Tetragonal HfMo5 from first principles

This crystal was modelled from ScMo5 (P4/mmm) by replacing Sc by La, then replacing La by Hf.

How was it computed?
We optimised the atoms and lattice with plane-wave PBEsol, keeping the symmetry. For comparison we relaxed it with the hybrid HSE06, the machine-learned potential PET-OMat-S and r2SCAN.

Computing times, on virtual CPUs of a shared AMD EPYC server
Method | k-points | One run
PBEsol | 13×13×4 | 31 s on 1 CPU
r2SCAN | 13×13×4 | 51 s on 1 CPU
HSE06 | 11×11×3 | 28 s on 6 CPUs
PET-OMat-S | n/a | under 1 s on 1 CPU
PBEsol+DMFT (w2dynamics) | 14×14×4 | not given
One run is the wall time to compute the 6-atom cell from scratch, at fixed geometry with those k-points, plus any analysis of its bands, orbitals and charges, which differs between methods. DMFT's k-points and times are for primitive cells, which can have fewer atoms, and one run covers its bands and all the iterations of its loop.

HSE06 tends to make a metal's bands too wide and its moments too large, so a GGA is often nearer to measurement. The density of states is a broadened average over interpolated bands, and can be 20% or more from the value at the Fermi level itself.

What does the calculation predict?
Property | PBEsol | HSE06 | PET-OMat-S | r2SCAN
Formation energy (eV/atom) | −0.062 | −0.027 | −0.052 | −0.056
Volume per atom (Å³) | 16.07 | 16.25 | 16.54 | 16.42
Bulk modulus (GPa) | 237 | 241 | 215 | 230
Density of states at E_F (states/eV per atom) | 0.54 | 0.42 | n/a | 0.50
Shear modulus (GPa) | 106 | 115 | 88 | 106
Debye temperature from elasticity (K) | 404 | 420 | 371 | 404
Highest phonon at Γ (cm⁻¹) | 269 | 288 | 255 | 273

It has no band gap in PBEsol, and the states at the Fermi level are mainly Mo d. It has none in HSE06 either. Dynamical mean-field theory (PBEsol+DMFT in w2dynamics; U = 3.2 eV and J = 0.53 eV on Mo d) describes the paramagnet at 600 K. Such results depend on U and J. The paramagnet is a Fermi liquid. It has a mass enhancement of 1.1 and no large unscreened d moment.

What is known of its stability?
At 0 K, PBEsol finds no imaginary vibration at the zone centre.

Where are the atoms?
The crystal is tetragonal (P4/mmm). Its primitive cell in POSCAR format:
HfMo5
1.0
3.1596 0 0
0 3.1596 0
0 0 9.6572
Hf Mo
1 5
Direct
0 0 0
0.5 0.5 0.5
0 0 0.3373
0 0 0.6627
0.5 0.5 0.1811
0.5 0.5 0.8189